Relaxed structures: ZrPd14In

One point defect at a time was put into ZrPd14In: Pd vacancy (site 1 of 5); Zr-on-Pd antisite (site 2 of 5); In-on-Pd antisite (site 3 of 5). The perfect cell has 32 atoms. Its lattice was held, and the atoms relaxed.

ZrPd14In (P4/mmm), relaxed in r2SCAN:
{"group": "P4/mmm", "cell": {"a": 5.613, "c": 7.861}, "sites": [["In", "1c", 0.5, 0.5, 0], ["Pd", "1b", 0, 0, 0.5], ["Pd", "1d", 0.5, 0.5, 0.5], ["Pd", "2e", 0, 0.5, 0.5], ["Pd", "2f", 0, 0.5, 0], ["Pd", "8r", 0.2483, 0.2483, 0.2504], ["Zr", "1a", 0, 0, 0]]}

ZrPd14In (P4/mmm), relaxed in PBEsol:
{"group": "P4/mmm", "cell": {"a": 5.559, "c": 7.822}, "sites": [["In", "1c", 0.5, 0.5, 0], ["Pd", "1b", 0, 0, 0.5], ["Pd", "1d", 0.5, 0.5, 0.5], ["Pd", "2e", 0, 0.5, 0.5], ["Pd", "2f", 0, 0.5, 0], ["Pd", "8r", 0.2484, 0.2484, 0.2517], ["Zr", "1a", 0, 0, 0]]}

ZrPd14In (P4/mmm), relaxed in r2SCAN+D3(BJ)-ATM:
{"group": "P4/mmm", "cell": {"a": 5.595, "c": 7.842}, "sites": [["In", "1c", 0.5, 0.5, 0], ["Pd", "1b", 0, 0, 0.5], ["Pd", "1d", 0.5, 0.5, 0.5], ["Pd", "2e", 0, 0.5, 0.5], ["Pd", "2f", 0, 0.5, 0], ["Pd", "8r", 0.2484, 0.2484, 0.2506], ["Zr", "1a", 0, 0, 0]]}

A neutral Pd vacancy (site 1 of 5) in ZrPd14In (P4/mmm), 32-atom cell, relaxed in r2SCAN:
{"group": "I4/mmm", "cell": {"a": 7.938, "c": 15.722}, "sites": [["In", "4d", 0, 0.5, 0.25], ["Pd", "2b", 0, 0, 0.5], ["Pd", "4c", 0, 0.5, 0], ["Pd", "8f", 0.25, 0.25, 0.25], ["Pd", "8h", 0.2484, 0.2484, 0], ["Pd", "16n", 0, 0.2456, 0.1228], ["Pd", "16n", 0, 0.2492, 0.3758], ["Zr", "4e", 0, 0, 0.25]]}

A neutral Pd vacancy (site 1 of 5) in ZrPd14In (P4/mmm), 32-atom cell, relaxed in PBEsol:
{"group": "I4/mmm", "cell": {"a": 7.861, "c": 15.643}, "sites": [["In", "4d", 0, 0.5, 0.25], ["Pd", "2b", 0, 0, 0.5], ["Pd", "4c", 0, 0.5, 0], ["Pd", "8f", 0.25, 0.25, 0.25], ["Pd", "8h", 0.2486, 0.2486, 0], ["Pd", "16n", 0, 0.2459, 0.1222], ["Pd", "16n", 0, 0.2495, 0.3764], ["Zr", "4e", 0, 0, 0.2498]]}

A neutral Pd vacancy (site 1 of 5) in ZrPd14In (P4/mmm), 32-atom cell, relaxed in r2SCAN+D3(BJ)-ATM:
{"group": "I4/mmm", "cell": {"a": 7.912, "c": 15.684}, "sites": [["In", "4d", 0, 0.5, 0.25], ["Pd", "2b", 0, 0, 0.5], ["Pd", "4c", 0, 0.5, 0], ["Pd", "8f", 0.25, 0.25, 0.25], ["Pd", "8h", 0.2483, 0.2483, 0], ["Pd", "16n", 0, 0.2455, 0.1227], ["Pd", "16n", 0, 0.2494, 0.3759], ["Zr", "4e", 0, 0, 0.2501]]}

A neutral Zr-on-Pd antisite (site 2 of 5) in ZrPd14In (P4/mmm), 32-atom cell, relaxed in r2SCAN:
{"group": "I4/mmm", "cell": {"a": 7.938, "c": 15.722}, "sites": [["In", "4e", 0, 0, 0.2494], ["Pd", "2a", 0, 0, 0], ["Pd", "4c", 0, 0.5, 0], ["Pd", "8f", 0.25, 0.25, 0.25], ["Pd", "8h", 0.2493, 0.2493, 0.5], ["Pd", "16n", 0, 0.2517, 0.376], ["Pd", "16n", 0, 0.2521, 0.1248], ["Zr", "2b", 0, 0, 0.5], ["Zr", "4d", 0, 0.5, 0.25]]}

A neutral Zr-on-Pd antisite (site 2 of 5) in ZrPd14In (P4/mmm), 32-atom cell, relaxed in PBEsol:
{"group": "I4/mmm", "cell": {"a": 7.861, "c": 15.643}, "sites": [["In", "4e", 0, 0, 0.2497], ["Pd", "2a", 0, 0, 0], ["Pd", "4c", 0, 0.5, 0], ["Pd", "8f", 0.25, 0.25, 0.25], ["Pd", "8h", 0.2498, 0.2498, 0], ["Pd", "16n", 0, 0.2515, 0.1241], ["Pd", "16n", 0, 0.2522, 0.3763], ["Zr", "2b", 0, 0, 0.5], ["Zr", "4d", 0, 0.5, 0.25]]}

A neutral Zr-on-Pd antisite (site 2 of 5) in ZrPd14In (P4/mmm), 32-atom cell, relaxed in r2SCAN+D3(BJ)-ATM:
{"group": "I4/mmm", "cell": {"a": 7.912, "c": 15.684}, "sites": [["In", "4e", 0, 0, 0.2495], ["Pd", "2a", 0, 0, 0], ["Pd", "4c", 0, 0.5, 0], ["Pd", "8f", 0.25, 0.25, 0.25], ["Pd", "8h", 0.2494, 0.2494, 0.5], ["Pd", "16n", 0, 0.2517, 0.376], ["Pd", "16n", 0, 0.2519, 0.1247], ["Zr", "2b", 0, 0, 0.5], ["Zr", "4d", 0, 0.5, 0.25]]}

A neutral In-on-Pd antisite (site 3 of 5) in ZrPd14In (P4/mmm), 32-atom cell, relaxed in r2SCAN:
{"group": "Fmmm", "cell": {"a": 11.225, "b": 11.225, "c": 15.722}, "sites": [["In", "4a", 0, 0, 0], ["In", "8c", 0, 0.25, 0.25], ["Pd", "4b", 0, 0, 0.5], ["Pd", "8e", 0.25, 0.25, 0], ["Pd", "8f", 0.25, 0.25, 0.25], ["Pd", "8g", 0.2488, 0, 0.5], ["Pd", "8h", 0, 0.2482, 0.5], ["Pd", "8i", 0, 0, 0.2493], ["Pd", "32p", 0.1254, 0.1236, 0.3752], ["Pd", "32p", 0.127, 0.1257, 0.1248], ["Zr", "8d", 0.25, 0, 0.25]]}

A neutral In-on-Pd antisite (site 3 of 5) in ZrPd14In (P4/mmm), 32-atom cell, relaxed in PBEsol:
{"group": "Fmmm", "cell": {"a": 11.118, "b": 11.118, "c": 15.643}, "sites": [["In", "4a", 0, 0, 0], ["In", "8c", 0, 0.25, 0.25], ["Pd", "4b", 0, 0, 0.5], ["Pd", "8e", 0.25, 0.25, 0], ["Pd", "8f", 0.25, 0.25, 0.25], ["Pd", "8g", 0.2485, 0, 0.5], ["Pd", "8h", 0, 0.2478, 0.5], ["Pd", "8i", 0, 0, 0.2494], ["Pd", "32p", 0.1253, 0.1237, 0.3758], ["Pd", "32p", 0.1271, 0.1259, 0.1244], ["Zr", "8d", 0.25, 0, 0.25]]}

A neutral In-on-Pd antisite (site 3 of 5) in ZrPd14In (P4/mmm), 32-atom cell, relaxed in r2SCAN+D3(BJ)-ATM:
{"group": "Fmmm", "cell": {"a": 11.19, "b": 11.19, "c": 15.684}, "sites": [["In", "4a", 0, 0, 0], ["In", "8c", 0, 0.25, 0.25], ["Pd", "4b", 0, 0, 0.5], ["Pd", "8e", 0.25, 0.25, 0], ["Pd", "8f", 0.25, 0.25, 0.25], ["Pd", "8g", 0.249, 0, 0.5], ["Pd", "8h", 0, 0.2484, 0.5], ["Pd", "8i", 0, 0, 0.2495], ["Pd", "32p", 0.1254, 0.1237, 0.3753], ["Pd", "32p", 0.1269, 0.1257, 0.1248], ["Zr", "8d", 0.25, 0, 0.25]]}
